Relaxed structures: NbWMo2Co12

One point defect at a time was put into NbWMo2Co12: Mo-on-Co antisite (site 1 of 6); Co vacancy (site 2 of 6). The perfect cell has 32 atoms. Its lattice was held, and the atoms relaxed.

NbWMo2Co12 (Imm2), spin-polarized, relaxed in r2SCAN:
{"group": "Imm2", "cell": {"a": 5.073, "b": 8.189, "c": 8.787}, "sites": [["Co", "2a", 0, 0, 0.1633], ["Co", "2b", 0, 0.5, 0.162], ["Co", "4c", 0.2429, 0.5, 0.9168], ["Co", "4c", 0.2451, 0, 0.9205], ["Co", "4d", 0, 0.2519, 0.8397], ["Co", "8e", 0.2405, 0.2474, 0.0802], ["Mo", "4d", 0, 0.2506, 0.3334], ["Nb", "2a", 0, 0, 0.6666], ["W", "2b", 0, 0.5, 0.6668]]}

NbWMo2Co12 (Imm2), spin-polarized, relaxed in PBEsol:
{"group": "Imm2", "cell": {"a": 5.055, "b": 8.099, "c": 8.756}, "sites": [["Co", "2a", 0, 0, 0.1625], ["Co", "2b", 0, 0.5, 0.1613], ["Co", "4c", 0.2418, 0.5, 0.9174], ["Co", "4c", 0.2439, 0, 0.9206], ["Co", "4d", 0, 0.2515, 0.8405], ["Co", "8e", 0.2393, 0.2478, 0.0798], ["Mo", "4d", 0, 0.2508, 0.3333], ["Nb", "2a", 0, 0, 0.6664], ["W", "2b", 0, 0.5, 0.6669]]}

A neutral Mo-on-Co antisite (site 1 of 6) in NbWMo2Co12 (Imm2), 32-atom cell, spin-polarized, relaxed in r2SCAN:
32
Lattice="-2.5366 4.0944 4.3935 2.5366 -4.0944 4.3935 5.0732 8.1889 0" pbc="T T T"
Mo 1.217 2.026 0.705
Co 3.856 6.164 0.691
Co 5.051 8.145 1.445
Nb 2.59 4.188 1.502
Mo 5.067 6.134 2.925
Mo -0.028 2.043 2.961
Co 2.552 2.048 2.993
Co 2.546 6.172 3
Co 1.309 -0.003 3.649
Co 3.784 0.036 3.657
Co -1.302 4.054 3.679
Co 1.285 4.095 3.689
Co 3.791 4.103 3.713
Co 6.366 4.094 3.698
Co 1.294 8.19 3.671
Co 3.763 8.183 3.673
Co 1.324 2.064 5.083
Co 3.757 2.078 5.089
Co 1.345 6.134 5.107
Co 3.756 6.127 5.106
Co 6.315 6.106 5.093
Co 3.739 10.247 5.088
Co 2.531 0.033 5.817
Co 2.555 4.095 5.824
Co 2.553 8.198 5.818
Nb 0.008 -0.01 5.855
W 0.054 4.023 5.875
W 5.078 4.091 5.873
Co -0.042 2.045 7.328
Mo 2.555 2.045 7.291
Mo 2.527 6.153 7.317
Co 5.052 6.11 7.375

A neutral Mo-on-Co antisite (site 1 of 6) in NbWMo2Co12 (Imm2), 32-atom cell, spin-polarized, relaxed in PBEsol:
32
Lattice="-2.5277 4.0495 4.378 2.5277 -4.0495 4.378 5.0554 8.099 0" pbc="T T T"
Mo 1.225 2.012 0.71
Co 3.844 6.102 0.688
Co 5.04 8.068 1.444
Nb 2.578 4.151 1.493
Mo 5.05 6.061 2.92
Mo -0.025 2.02 2.958
Co 2.534 2.025 2.979
Co 2.533 6.101 3.014
Co 1.317 -0.003 3.647
Co 3.767 0.031 3.643
Co -1.297 4.023 3.661
Co 6.355 4.045 3.684
Co 1.287 4.062 3.68
Co 3.763 4.052 3.699
Co 1.293 8.094 3.662
Co 3.738 8.093 3.658
Co 1.337 2.029 5.049
Co 3.743 2.047 5.065
Co 6.317 6.048 5.075
Co 1.327 6.059 5.089
Co 3.739 6.058 5.084
Co 3.713 10.135 5.069
Co 2.518 0.022 5.799
Co 2.535 4.054 5.787
W 5.053 4.051 5.849
Co 2.536 8.104 5.786
Nb 5.053 8.091 5.826
W 0.047 3.963 5.853
Co -0.032 2.017 7.324
Mo 2.55 2.027 7.258
Mo 2.524 6.088 7.292
Co 5.037 6.052 7.351

A neutral Co vacancy (site 2 of 6) in NbWMo2Co12 (Imm2), 32-atom cell, spin-polarized, relaxed in r2SCAN (doubtful):
31
Lattice="-2.5366 4.0944 4.3935 2.5366 -4.0944 4.3935 5.0732 8.1889 0" pbc="T T T"
Co 1.191 2.024 0.652
Co 3.846 6.143 0.698
Co 0.008 0.001 1.444
Nb 2.54 4.006 1.519
Mo 0.049 2.049 2.913
Mo 5.074 6.139 2.914
Co 2.544 6.164 2.967
Co 1.323 0.017 3.677
Co 3.757 0.013 3.677
Co -1.283 4.091 3.701
Co 1.299 4.095 3.709
Co 3.77 4.095 3.717
Co 6.359 4.088 3.705
Co 1.293 8.192 3.679
Co 3.774 8.198 3.678
Co 1.309 -2.066 5.087
Co 3.75 2.046 5.059
Co 1.324 2.084 5.056
Co 1.343 6.122 5.051
Co 3.766 6.123 5.093
Co 3.766 10.274 5.09
Co 2.547 -0.009 5.831
Co 2.526 4.109 5.841
Co 2.528 8.186 5.833
Nb 0 0.003 5.876
W -0.004 4.147 5.895
W 5.074 4.089 5.88
Mo 2.536 2.044 7.321
Mo 2.489 6.148 7.311
Co -0.009 2.065 7.354
Co 5.073 6.119 7.372

A neutral Co vacancy (site 2 of 6) in NbWMo2Co12 (Imm2), 32-atom cell, spin-polarized, relaxed in PBEsol:
31
Lattice="-2.5277 4.0495 4.378 2.5277 -4.0495 4.378 5.0554 8.099 0" pbc="T T T"
Co 1.182 1.99 0.669
Co 3.832 6.07 0.704
Co 0.008 -0.007 1.422
Nb 2.524 3.955 1.514
Mo 0.076 2.026 2.921
Mo 5.057 6.071 2.93
Co 2.536 6.08 2.965
Co 1.32 0.014 3.642
Co 3.748 0.007 3.65
Co -1.289 4.04 3.677
Co 6.349 4.036 3.682
Co 1.292 4.061 3.682
Co 3.755 4.056 3.683
Co 1.296 8.107 3.658
Co 3.75 8.11 3.654
Co 1.318 -2.059 5.091
Co 3.735 2.024 5.068
Co 1.322 2.064 5.064
Co 1.345 6.069 5.051
Co 3.737 6.075 5.094
Co 3.752 10.159 5.078
Nb 0.006 0.007 5.83
Co 2.537 0.011 5.779
Co 2.52 4.042 5.792
W 5.051 4.04 5.837
Co 2.519 8.106 5.794
W 0.003 4.106 5.873
Co -0.009 2.043 7.343
Mo 2.526 2.022 7.307
Mo 2.452 6.083 7.303
Co 5.054 6.062 7.355
